Computed properties of Ti4MoV3C4 (R3m)

Ti4MoV3C4 was derived from Ti4TaV3C4 (R3m; itself made from Ti2C by substitution) by replacing Ta by Mo.

r2SCAN: meta-GGA DFT (our DFT code), gave the structure
HSE06: hybrid DFT (our DFT code), relaxed for itself
PBEsol: plane-wave DFT (our DFT code), relaxed for itself
PET-OMAD-S: machine-learned potential, relaxed for itself

Computing times, on virtual CPUs of a shared AMD EPYC server
Method | k-points | One run
r2SCAN (our DFT code) | 7×7×7 | 85 s on 1 CPU
r2SCAN (VASP) | 7×7×7 | not given
PBEsol (our DFT code) | 7×7×7 | 43 s on 1 CPU
r2SCAN+SOC (our DFT code) | 7×7×7 | 2.2 min on 2 CPUs
HSE06 (our DFT code) | 7×7×7 | 2.2 min on 8 CPUs
PET-OMAD-S | n/a | under 1 s on 1 CPU
One run is the wall time to compute the 12-atom cell from scratch, at fixed geometry with those k-points, plus any analysis of its bands, orbitals and charges, which differs between methods.

The formation energy's elemental references include diamond-cubic C. HSE06 tends to make a metal's bands too wide and its moments too large, so a GGA is often nearer to measurement. The density of states is a broadened average over interpolated bands, and can be 20% or more from the value at the Fermi level itself.

The crystal is trigonal, R3m (No. 160, hexagonal axes), with a = 5.948 Å, c = 14.283 Å. Its sites are C 9b (0.3289, 0.1644, 0.2887), 3a (0, 0, 0.1285); Ti 9b (0.3292, 0.1646, 0.0401), 3a (0, 0, 0.8739); V 9b (0.1574, 0.3149, 0.2098); Mo 3a (0, 0, 0.3819).

Property | r2SCAN | HSE06 | PBEsol | PET-OMAD-S
Formation energy (eV/atom) | −0.568 | −0.574 | −0.521 | −0.563
Volume per atom (Å³) | 12.16 | 11.92 | 11.90 | 11.94
Density of states within 0.4 eV of E_F (states/eV per atom) | 0.78 | 0.47 | 0.86 | n/a
Highest phonon at Γ (cm⁻¹) | n/a | n/a | 742 | 732

It has no band gap in r2SCAN, and the states at the Fermi level are mainly V d and Ti d. It has none in HSE06 either.

At 0 K, PBEsol finds it unstable against strain.